Computed properties of In2Ga2AsSb3 (R3m)

This crystal was built from In2Ga2PSb3 (R3m; itself made from InSb by substitution) by replacing P by As.

How was it computed?
We optimised the atoms and lattice with plane-wave PBEsol in VASP, keeping the symmetry. For comparison we relaxed it with the machine-learned potential MACE-MPA-0.

Computing times, on virtual CPUs of a shared server
Method | k-points | One run
PBEsol (VASP) | 9×9×9 | 2.8 min on 4 CPUs
r2SCAN (VASP) | 9×9×9 | 8.7 min on 6 CPUs
MACE-MPA-0 | n/a | under 1 s on 1 CPU
One run is the wall time to compute the 8-atom cell from scratch, at fixed geometry with those k-points, plus any analysis of its bands, orbitals and charges, which differs between methods.

The density of states is a broadened average over interpolated bands, and can be 20% or more from the value at the Fermi level itself. The orbitals' densities at the program's own Fermi level add up to more than the PBEsol density of states. Two such values in three are over 10% too low, and some by half.

Where are the atoms?
data_In2Ga2AsSb3
_symmetry_space_group_name_H-M 'R3m'
_symmetry_Int_Tables_number 160
_cell_length_a 4.39
_cell_length_b 4.39
_cell_length_c 43.102
_cell_angle_alpha 90
_cell_angle_beta 90
_cell_angle_gamma 120
loop_
_atom_site_label
_atom_site_fract_x
_atom_site_fract_y
_atom_site_fract_z
As1 0 0 0.0583
Ga1 0 0 0.0012
Ga2 0 0 0.2533
In1 0 0 0.7443
In2 0 0 0.5016
Sb1 0 0 0.8097
Sb2 0 0 0.5668
Sb3 0 0 0.3148

What does the calculation predict?
Method | Formation energy (eV/atom) | Volume per atom (Å³) | Bulk modulus (GPa) | Density of states at E_F (states/eV per atom)
PBEsol | −0.116 | 29.97 | n/a | 0.02
MACE-MPA-0 | −0.159 | 31.35 | 46 | n/a

It has no band gap in PBEsol.

What is known of its stability?
At 0 K, MACE-MPA-0 finds no imaginary vibration in a supercell of 32 atoms.